Relaxed structures: IrSi2

One point defect at a time was put into IrSi2: Ir interstitial; N interstitial. The perfect cell has 48 atoms. Its lattice was held, and the atoms relaxed.

A neutral Ir interstitial in IrSi2 (Fm-3m), 48-atom cell, relaxed in r2SCAN (VASP):
{"group": "Im-3m", "cell": {"a": 11.359}, "sites": [["Ir", "2a", 0, 0, 0], ["Ir", "8c", 0.25, 0.25, 0.25], ["Ir", "12d", 0, 0.25, 0.5], ["Ir", "12e", 0, 0, 0.2451], ["Si", "16f", 0.1306, 0.1306, 0.1306], ["Si", "48k", 0.1242, 0.3755, 0.3755]]}

A neutral Ir interstitial in IrSi2 (Fm-3m), 48-atom cell, relaxed in PBEsol (Quantum ESPRESSO):
{"group": "Im-3m", "cell": {"a": 11.347}, "sites": [["Ir", "2a", 0, 0, 0], ["Ir", "8c", 0.25, 0.25, 0.25], ["Ir", "12d", 0, 0.25, 0.5], ["Ir", "12e", 0, 0, 0.2449], ["Si", "16f", 0.1305, 0.1305, 0.1305], ["Si", "48k", 0.1241, 0.3755, 0.3755]]}

A neutral N interstitial in IrSi2 (Fm-3m), 48-atom cell, relaxed in r2SCAN (VASP):
{"group": "Fmm2", "cell": {"a": 11.359, "b": 16.064, "c": 16.064}, "sites": [["Ir", "4a", 0, 0, 0.0136], ["Ir", "4a", 0, 0, 0.2601], ["Ir", "4a", 0, 0, 0.5117], ["Ir", "4a", 0, 0, 0.7113], ["Ir", "8c", 0, 0.2422, 0.7466], ["Ir", "8c", 0, 0.2465, 0.4941], ["Ir", "16e", 0.236, 0.1271, 0.1216], ["Ir", "16e", 0.249, 0.1231, 0.8721], ["N", "4a", 0, 0, 0.8366], ["Si", "8d", 0.1205, 0, 0.1355], ["Si", "8d", 0.1219, 0, 0.3828], ["Si", "8d", 0.1312, 0, 0.8885], ["Si", "8d", 0.1533, 0, 0.6153], ["Si", "16e", 0.1197, 0.1269, 0.9954], ["Si", "16e", 0.1202, 0.1287, 0.2507], ["Si", "16e", 0.1245, 0.2444, 0.6208], ["Si", "16e", 0.1268, 0.2499, 0.8706], ["Si", "16e", 0.1297, 0.1252, 0.4989], ["Si", "16e", 0.1324, 0.1233, 0.7428]]}

A neutral N interstitial in IrSi2 (Fm-3m), 48-atom cell, relaxed in PBEsol (Quantum ESPRESSO):
{"group": "Fmm2", "cell": {"a": 11.347, "b": 16.048, "c": 16.048}, "sites": [["Ir", "4a", 0, 0, 0.0129], ["Ir", "4a", 0, 0, 0.2602], ["Ir", "4a", 0, 0, 0.5122], ["Ir", "4a", 0, 0, 0.71], ["Ir", "8c", 0, 0.2414, 0.7467], ["Ir", "8c", 0, 0.2463, 0.4946], ["Ir", "16e", 0.2358, 0.1269, 0.1218], ["Ir", "16e", 0.2491, 0.123, 0.8722], ["N", "4a", 0, 0, 0.8342], ["Si", "8d", 0.1199, 0, 0.1353], ["Si", "8d", 0.1218, 0, 0.383], ["Si", "8d", 0.1311, 0, 0.8881], ["Si", "8d", 0.154, 0, 0.6144], ["Si", "16e", 0.1198, 0.127, 0.9954], ["Si", "16e", 0.1199, 0.129, 0.2507], ["Si", "16e", 0.1244, 0.2443, 0.6211], ["Si", "16e", 0.1267, 0.2497, 0.8707], ["Si", "16e", 0.1297, 0.1252, 0.499], ["Si", "16e", 0.1321, 0.1224, 0.7431]]}
